Relaxed structures: C6H16O14

Hydrostatic pressure was applied to C6H16O14. The atoms and the lattice relaxed at each pressure.

C6H16O14 (P-1), relaxed in HSE06+D3 (VASP):
{"group": "P-1", "cell": {"a": 6.104, "b": 6.92, "c": 7.211, "alpha": 101.69, "beta": 99.45, "gamma": 115.17}, "sites": [["C", "2i", 0.1312, 0.5902, 0.3496], ["C", "2i", 0.1599, 0.544, 0.6994], ["C", "2i", 0.2495, 0.7084, 0.5752], ["H", "2i", 0.1502, 0.2704, 0.5471], ["H", "2i", 0.1845, 0.6974, 0.1202], ["H", "2i", 0.1916, 0.2185, 0.0598], ["H", "2i", 0.2001, 0.93, 0.7603], ["H", "2i", 0.242, 0.2586, 0.8622], ["H", "2i", 0.4033, 0.516, 0.3326], ["H", "2i", 0.4041, 0.0433, 0.3582], ["H", "2i", 0.4432, 0.7297, 0.9402], ["O", "2i", 0.1776, 0.8743, 0.6189], ["O", "2i", 0.1964, 0.7594, 0.2587], ["O", "2i", 0.2191, 0.4427, 0.2832], ["O", "2i", 0.2558, 0.6683, 0.8968], ["O", "2i", 0.2579, 0.3918, 0.6698], ["O", "2i", 0.2601, 0.1773, 0.9552], ["O", "2i", 0.4905, 0.2056, 0.3799]]}

C6H16O14 (P-1), relaxed in r2SCAN+D3(BJ) (our DFT code):
{"group": "P-1", "cell": {"a": 6.118, "b": 6.898, "c": 7.238, "alpha": 101.18, "beta": 100.03, "gamma": 114.82}, "sites": [["C", "2i", 0.1291, 0.5903, 0.3502], ["C", "2i", 0.1611, 0.5429, 0.6989], ["C", "2i", 0.2497, 0.7079, 0.5747], ["H", "2i", 0.1562, 0.2724, 0.5468], ["H", "2i", 0.1823, 0.696, 0.1215], ["H", "2i", 0.1877, 0.2127, 0.0609], ["H", "2i", 0.2008, 0.9252, 0.7599], ["H", "2i", 0.2348, 0.2532, 0.8643], ["H", "2i", 0.399, 0.5143, 0.3334], ["H", "2i", 0.4073, 0.0468, 0.3612], ["H", "2i", 0.4436, 0.7282, 0.9379], ["O", "2i", 0.1811, 0.8766, 0.619], ["O", "2i", 0.1935, 0.76, 0.2582], ["O", "2i", 0.2152, 0.4406, 0.2845], ["O", "2i", 0.2563, 0.6658, 0.8959], ["O", "2i", 0.2564, 0.1723, 0.9574], ["O", "2i", 0.261, 0.3907, 0.6706], ["O", "2i", 0.4902, 0.2086, 0.381]]}

C6H16O14 (P-1), at 0.5 GPa, relaxed in HSE06+D3 (VASP):
{"group": "P-1", "cell": {"a": 6.071, "b": 6.877, "c": 7.183, "alpha": 101.6, "beta": 99.59, "gamma": 115.08}, "sites": [["C", "2i", 0.1309, 0.5901, 0.3487], ["C", "2i", 0.1611, 0.5446, 0.6999], ["C", "2i", 0.2504, 0.7093, 0.5749], ["H", "2i", 0.1513, 0.2694, 0.5473], ["H", "2i", 0.1855, 0.6977, 0.1182], ["H", "2i", 0.1892, 0.2178, 0.0604], ["H", "2i", 0.199, 0.9309, 0.7602], ["H", "2i", 0.2401, 0.2578, 0.862], ["H", "2i", 0.4013, 0.0409, 0.3566], ["H", "2i", 0.4044, 0.5152, 0.3315], ["H", "2i", 0.4471, 0.7321, 0.9413], ["O", "2i", 0.1777, 0.876, 0.6184], ["O", "2i", 0.1952, 0.7596, 0.2567], ["O", "2i", 0.2191, 0.4416, 0.2824], ["O", "2i", 0.2575, 0.1756, 0.9553], ["O", "2i", 0.2582, 0.67, 0.8979], ["O", "2i", 0.2598, 0.3915, 0.6704], ["O", "2i", 0.4885, 0.2046, 0.3803]]}

C6H16O14 (P-1), at 0.5 GPa, relaxed in rVV10 (our DFT code):
{"group": "P-1", "cell": {"a": 6.11, "b": 6.898, "c": 7.26, "alpha": 101.24, "beta": 100.26, "gamma": 114.57}, "sites": [["C", "2i", 0.1279, 0.5889, 0.3479], ["C", "2i", 0.1643, 0.5453, 0.7003], ["C", "2i", 0.2509, 0.7094, 0.5737], ["H", "2i", 0.1595, 0.2705, 0.547], ["H", "2i", 0.1779, 0.2074, 0.0598], ["H", "2i", 0.1859, 0.6954, 0.117], ["H", "2i", 0.196, 0.9279, 0.7589], ["H", "2i", 0.228, 0.2505, 0.8625], ["H", "2i", 0.4023, 0.0401, 0.357], ["H", "2i", 0.4023, 0.5131, 0.3281], ["H", "2i", 0.4534, 0.7352, 0.9405], ["O", "2i", 0.178, 0.8787, 0.6168], ["O", "2i", 0.1897, 0.7592, 0.2534], ["O", "2i", 0.2154, 0.4379, 0.2816], ["O", "2i", 0.2472, 0.1662, 0.9553], ["O", "2i", 0.2631, 0.6713, 0.8986], ["O", "2i", 0.2659, 0.3905, 0.6725], ["O", "2i", 0.486, 0.2047, 0.3818]]}

C6H16O14 (P-1), at 0.5 GPa, relaxed in r2SCAN+D3(BJ) (our DFT code):
{"group": "P-1", "cell": {"a": 6.095, "b": 6.836, "c": 7.195, "alpha": 100.66, "beta": 100.51, "gamma": 114.72}, "sites": [["C", "2i", 0.1271, 0.5901, 0.3482], ["C", "2i", 0.1638, 0.543, 0.6997], ["C", "2i", 0.2506, 0.7084, 0.5734], ["H", "2i", 0.1593, 0.2713, 0.5475], ["H", "2i", 0.1808, 0.2042, 0.0621], ["H", "2i", 0.1837, 0.6973, 0.1183], ["H", "2i", 0.2005, 0.9248, 0.759], ["H", "2i", 0.228, 0.2484, 0.8653], ["H", "2i", 0.3973, 0.513, 0.3305], ["H", "2i", 0.4043, 0.0446, 0.3599], ["H", "2i", 0.4502, 0.7317, 0.9386], ["O", "2i", 0.1823, 0.8787, 0.6177], ["O", "2i", 0.1895, 0.7607, 0.2541], ["O", "2i", 0.2125, 0.4392, 0.2825], ["O", "2i", 0.25, 0.1654, 0.9583], ["O", "2i", 0.2615, 0.6672, 0.8972], ["O", "2i", 0.2637, 0.3895, 0.6723], ["O", "2i", 0.4886, 0.2084, 0.3836]]}

C6H16O14 (P-1), at 1 GPa, relaxed in HSE06+D3 (VASP):
{"group": "P-1", "cell": {"a": 6.047, "b": 6.827, "c": 7.154, "alpha": 101.35, "beta": 99.83, "gamma": 114.93}, "sites": [["C", "2i", 0.1299, 0.59, 0.3476], ["C", "2i", 0.1626, 0.5449, 0.7004], ["C", "2i", 0.2508, 0.7099, 0.5741], ["H", "2i", 0.1534, 0.2683, 0.5476], ["H", "2i", 0.1858, 0.2143, 0.0612], ["H", "2i", 0.1863, 0.6985, 0.116], ["H", "2i", 0.1979, 0.9312, 0.7598], ["H", "2i", 0.2373, 0.2558, 0.8624], ["H", "2i", 0.3994, 0.0391, 0.3554], ["H", "2i", 0.4043, 0.5144, 0.3298], ["H", "2i", 0.4509, 0.7345, 0.9419], ["O", "2i", 0.1777, 0.8776, 0.6175], ["O", "2i", 0.1928, 0.7601, 0.2543], ["O", "2i", 0.2182, 0.4406, 0.2813], ["O", "2i", 0.2544, 0.1722, 0.9559], ["O", "2i", 0.261, 0.6712, 0.8987], ["O", "2i", 0.2617, 0.3907, 0.6713], ["O", "2i", 0.4875, 0.2042, 0.3817]]}

C6H16O14 (P-1), at 1 GPa, relaxed in rVV10 (our DFT code):
{"group": "P-1", "cell": {"a": 6.091, "b": 6.839, "c": 7.225, "alpha": 100.79, "beta": 100.64, "gamma": 114.42}, "sites": [["C", "2i", 0.1262, 0.5889, 0.3463], ["C", "2i", 0.1662, 0.5453, 0.7009], ["C", "2i", 0.2511, 0.7099, 0.5725], ["H", "2i", 0.1623, 0.2692, 0.548], ["H", "2i", 0.1734, 0.2011, 0.0613], ["H", "2i", 0.1866, 0.6967, 0.1144], ["H", "2i", 0.1949, 0.9275, 0.758], ["H", "2i", 0.2238, 0.2473, 0.8639], ["H", "2i", 0.4007, 0.0384, 0.3558], ["H", "2i", 0.401, 0.5121, 0.326], ["H", "2i", 0.458, 0.7379, 0.9408], ["O", "2i", 0.1783, 0.8805, 0.6155], ["O", "2i", 0.1863, 0.7598, 0.2501], ["O", "2i", 0.2135, 0.4367, 0.2803], ["O", "2i", 0.2433, 0.1611, 0.9565], ["O", "2i", 0.2667, 0.6723, 0.8993], ["O", "2i", 0.2683, 0.3894, 0.674], ["O", "2i", 0.4854, 0.2047, 0.3842]]}

C6H16O14 (P-1), at 1 GPa, relaxed in r2SCAN+D3(BJ) (our DFT code):
{"group": "P-1", "cell": {"a": 6.072, "b": 6.775, "c": 7.16, "alpha": 100.26, "beta": 100.82, "gamma": 114.54}, "sites": [["C", "2i", 0.1256, 0.5903, 0.3467], ["C", "2i", 0.1655, 0.543, 0.7002], ["C", "2i", 0.2508, 0.709, 0.5723], ["H", "2i", 0.1623, 0.2701, 0.5481], ["H", "2i", 0.1772, 0.1992, 0.0635], ["H", "2i", 0.1841, 0.6987, 0.1156], ["H", "2i", 0.1992, 0.9247, 0.7584], ["H", "2i", 0.2247, 0.2455, 0.8662], ["H", "2i", 0.3966, 0.5121, 0.3283], ["H", "2i", 0.4028, 0.0427, 0.3584], ["H", "2i", 0.4542, 0.7341, 0.9389], ["O", "2i", 0.1821, 0.8805, 0.6166], ["O", "2i", 0.1864, 0.7616, 0.2509], ["O", "2i", 0.2112, 0.4382, 0.2811], ["O", "2i", 0.2468, 0.1609, 0.9595], ["O", "2i", 0.2646, 0.6679, 0.898], ["O", "2i", 0.2661, 0.3883, 0.6735], ["O", "2i", 0.488, 0.2081, 0.3858]]}

C6H16O14 (P-1), at 2 GPa, relaxed in HSE06+D3 (VASP):
{"group": "P-1", "cell": {"a": 6.007, "b": 6.734, "c": 7.102, "alpha": 100.84, "beta": 100.28, "gamma": 114.66}, "sites": [["C", "2i", 0.1278, 0.59, 0.3454], ["C", "2i", 0.1652, 0.5451, 0.7012], ["C", "2i", 0.2512, 0.7109, 0.5726], ["H", "2i", 0.1577, 0.2665, 0.5485], ["H", "2i", 0.1805, 0.2084, 0.0631], ["H", "2i", 0.1871, 0.7002, 0.1119], ["H", "2i", 0.1956, 0.9313, 0.759], ["H", "2i", 0.2325, 0.2521, 0.8634], ["H", "2i", 0.3964, 0.0361, 0.3531], ["H", "2i", 0.4037, 0.5129, 0.3268], ["H", "2i", 0.4575, 0.7387, 0.9428], ["O", "2i", 0.1774, 0.8805, 0.616], ["O", "2i", 0.1883, 0.7611, 0.2497], ["O", "2i", 0.2163, 0.4388, 0.2794], ["O", "2i", 0.2493, 0.1661, 0.9574], ["O", "2i", 0.2654, 0.3892, 0.6732], ["O", "2i", 0.2658, 0.6731, 0.8999], ["O", "2i", 0.4862, 0.2037, 0.3848]]}

C6H16O14 (P-1), at 2 GPa, relaxed in rVV10 (our DFT code):
{"group": "P-1", "cell": {"a": 6.058, "b": 6.741, "c": 7.167, "alpha": 100.15, "beta": 101.2, "gamma": 114.13}, "sites": [["C", "2i", 0.1235, 0.5889, 0.3438], ["C", "2i", 0.1691, 0.5454, 0.7018], ["C", "2i", 0.2514, 0.7108, 0.5707], ["H", "2i", 0.1672, 0.2672, 0.5492], ["H", "2i", 0.1679, 0.1928, 0.0638], ["H", "2i", 0.1872, 0.6988, 0.1102], ["H", "2i", 0.1933, 0.9274, 0.7571], ["H", "2i", 0.218, 0.2427, 0.8656], ["H", "2i", 0.3981, 0.0357, 0.3537], ["H", "2i", 0.3993, 0.5105, 0.3227], ["H", "2i", 0.4648, 0.7422, 0.9416], ["O", "2i", 0.1783, 0.8836, 0.6139], ["O", "2i", 0.1808, 0.7611, 0.2448], ["O", "2i", 0.2108, 0.4348, 0.278], ["O", "2i", 0.2383, 0.1539, 0.9585], ["O", "2i", 0.272, 0.6738, 0.9008], ["O", "2i", 0.2721, 0.3875, 0.6763], ["O", "2i", 0.4846, 0.2044, 0.3878]]}

C6H16O14 (P-1), at 2 GPa, relaxed in r2SCAN+D3(BJ) (our DFT code):
{"group": "P-1", "cell": {"a": 6.037, "b": 6.664, "c": 7.096, "alpha": 99.55, "beta": 101.38, "gamma": 114.16}, "sites": [["C", "2i", 0.1229, 0.5907, 0.344], ["C", "2i", 0.1683, 0.5427, 0.7012], ["C", "2i", 0.2506, 0.7101, 0.5703], ["H", "2i", 0.1678, 0.2675, 0.5495], ["H", "2i", 0.1722, 0.1908, 0.0665], ["H", "2i", 0.1843, 0.7014, 0.1108], ["H", "2i", 0.1968, 0.9248, 0.7573], ["H", "2i", 0.22, 0.241, 0.8682], ["H", "2i", 0.395, 0.5107, 0.3247], ["H", "2i", 0.4008, 0.0397, 0.3558], ["H", "2i", 0.4607, 0.7384, 0.9396], ["O", "2i", 0.1806, 0.7636, 0.2452], ["O", "2i", 0.1812, 0.8838, 0.6147], ["O", "2i", 0.2086, 0.4365, 0.2787], ["O", "2i", 0.2427, 0.1535, 0.9621], ["O", "2i", 0.2695, 0.669, 0.8995], ["O", "2i", 0.2702, 0.3859, 0.6759], ["O", "2i", 0.4878, 0.2077, 0.3898]]}
